Relaxed structures: LaRhGe

Films of LaRhGe were cut with (001), (010) or (110) faces. Each has the bulk's composition, and bare surfaces. Indices refer to the conventional cell of the ordered crystal (C2/m). The in-plane lattice was held at the bulk's, and all atoms relaxed.

LaRhGe (C2/m), relaxed in r2SCAN+SOC:
{"group": "C2/m", "cell": {"a": 11.518, "b": 4.428, "c": 5.374, "beta": 102.3}, "sites": [["Ge", "4i", 0.1029, 0.5, 0.8137], ["La", "4i", 0.1176, 0, 0.3124], ["Rh", "4i", 0.1956, 0, 0.8505]]}

The (001) surface of LaRhGe (C2/m), 10.4 Å film, relaxed in r2SCAN+SOC:
12
Lattice="4.4279 0 0 -2.2139 5.7568 0 0 0 21.4934" pbc="T T F"
La 2.214 3.552 6.588
Ge 2.214 0.209 7.092
Rh 0 1.262 7.405
Rh 2.214 2.234 8.882
Ge 0 3.282 9.058
La 2.214 5.706 9.757
La 2.214 2.75 11.736
Ge 0 5.173 12.435
Rh 0 0.464 12.611
Rh 2.214 1.436 14.088
Ge 0 2.489 14.401
La 2.214 4.903 14.906

The (010) surface of LaRhGe (C2/m), 8.8 Å film, relaxed in r2SCAN:
24
Lattice="5.3651 -0.0692 0 -2.2945 11.2888 0 0 0 19.61" pbc="T T F"
La 2.816 3.976 6.387
La 0.255 7.244 6.387
Ge 4.668 1.086 6.458
Ge -1.597 10.134 6.458
Rh 0.415 3.462 6.637
Rh 2.656 7.758 6.637
La 1.509 1.329 8.706
Rh 4.131 2.144 8.706
Ge -0.161 4.588 8.701
Ge 3.232 6.631 8.701
Rh -1.06 9.075 8.706
La 1.562 9.89 8.706
Ge 4.379 0.987 10.909
Rh 0.087 3.431 10.904
La 2.709 4.246 10.904
La 0.361 6.974 10.904
Rh 2.984 7.789 10.904
Ge -1.308 10.233 10.909
Rh 3.803 2.113 12.973
Rh -0.732 9.106 12.973
La 1.402 1.6 13.223
Ge -0.45 4.49 13.152
Ge 3.521 6.73 13.152
La 1.669 9.62 13.223

The (010) surface of LaRhGe (C2/m), 8.8 Å film, relaxed in PBEsol:
24
Lattice="5.2795 0.0003 0 -2.1151 11.0303 0 0 0 19.61" pbc="T T F"
La 2.834 4.013 6.447
La 0.33 7.017 6.447
Ge 4.498 1.135 6.458
Ge -1.333 9.895 6.458
Rh 0.345 3.459 6.633
Rh 2.82 7.571 6.633
La 1.481 1.331 8.625
La 1.684 9.7 8.625
Rh 4.087 2.187 8.709
Ge -0.018 4.547 8.746
Ge 3.182 6.484 8.746
Rh -0.923 8.843 8.709
Ge 4.24 0.969 10.864
Rh 0.135 3.328 10.901
Rh 3.03 7.702 10.901
Ge -1.075 10.062 10.864
La 2.741 4.185 10.985
La 0.423 6.846 10.985
Rh 3.877 2.056 12.977
Rh -0.713 8.974 12.977
La 1.388 1.502 13.163
Ge -0.276 4.38 13.152
Ge 3.44 6.65 13.152
La 1.776 9.528 13.163

The (010) surface of LaRhGe (C2/m), 8.8 Å film, relaxed in r2SCAN+SOC:
24
Lattice="5.3734 -0.069 0 -2.2979 11.2827 0 0 0 19.61" pbc="T T F"
La 2.821 3.982 6.392
La 0.255 7.232 6.392
Ge 4.674 1.088 6.457
Ge -1.599 10.125 6.457
Rh 0.409 3.464 6.637
Rh 2.666 7.75 6.637
La 1.509 1.329 8.704
Rh 4.138 2.142 8.705
Ge -0.16 4.584 8.702
Ge 3.235 6.629 8.702
Rh -1.062 9.072 8.705
La 1.567 9.885 8.704
Ge 4.384 0.988 10.908
Rh 0.087 3.431 10.905
La 2.716 4.244 10.906
La 0.36 6.97 10.906
Rh 2.989 7.783 10.905
Ge -1.308 10.226 10.908
Rh 3.815 2.109 12.973
Rh -0.739 9.105 12.973
La 1.403 1.59 13.218
Ge -0.45 4.484 13.153
Ge 3.525 6.73 13.153
La 1.672 9.623 13.218

The (110) surface of LaRhGe (C2/m), 8.2 Å film, relaxed in r2SCAN:
12
Lattice="5.3651 -0.0642 0 -1.1472 6.0635 0 0 0 20.3991" pbc="T T F"
Ge -0.633 5.849 6.584
La 1.191 3.048 7.284
Rh 3.622 3.734 7.626
La 3.655 0.488 8.679
Rh -0.017 5.64 8.933
Ge 4.386 3.439 9.921
Ge 0.919 1.493 10.478
Rh 4.175 5.356 11.466
La 1.651 4.445 11.72
Rh 1.683 1.198 12.773
La 4.114 1.884 13.116
Ge -0.574 5.211 13.815

The (110) surface of LaRhGe (C2/m), 8.2 Å film, relaxed in PBEsol:
12
Lattice="5.2795 0.0003 0 -1.0575 5.939 0 0 0 20.3991" pbc="T T F"
Ge -0.515 5.696 6.571
La 1.176 2.917 7.335
Rh 3.704 3.65 7.612
La 3.647 0.446 8.686
Rh 0.076 5.507 8.949
Ge 4.31 3.385 9.942
Ge 0.969 1.519 10.457
Rh 4.146 5.336 11.45
La 1.633 4.458 11.713
Rh 1.576 1.254 12.787
La 4.103 1.987 13.064
Ge -0.542 5.147 13.828

The (110) surface of LaRhGe (C2/m), 8.2 Å film, relaxed in r2SCAN+SOC:
12
Lattice="5.3734 -0.0641 0 -1.1489 6.0601 0 0 0 20.3991" pbc="T T F"
Ge -0.626 5.831 6.584
La 1.187 3.031 7.291
Rh 3.642 3.72 7.625
La 3.668 0.478 8.675
Rh -0.012 5.634 8.935
Ge 4.389 3.436 9.921
Ge 0.925 1.493 10.478
Rh 4.177 5.355 11.464
La 1.646 4.451 11.724
Rh 1.672 1.21 12.774
La 4.127 1.898 13.108
Ge -0.583 5.223 13.815
